Relaxed structures: ZnN2F2

In ZnN2F2, one Zn atom in 7 was replaced by Ga or Au. All runs used one cell of 35 atoms, in which the atoms and the lattice relaxed.

ZnN2F2 (C2/m), relaxed in r2SCAN+D3(BJ):
{"group": "C2/m", "cell": {"a": 5.481, "b": 3.165, "c": 7.948, "beta": 90.55}, "sites": [["F", "4i", 0.1683, 0.5, 0.1178], ["N", "4i", 0.003, 0, 0.4313], ["Zn", "2a", 0, 0, 0]]}

ZnN2F2 (C2/m), relaxed in r2SCAN+D3(BJ)-ATM:
{"group": "C2/m", "cell": {"a": 5.484, "b": 3.166, "c": 7.997, "beta": 90.46}, "sites": [["F", "4i", 0.168, 0.5, 0.1171], ["N", "4i", 0.0025, 0, 0.4317], ["Zn", "2a", 0, 0, 0]]}
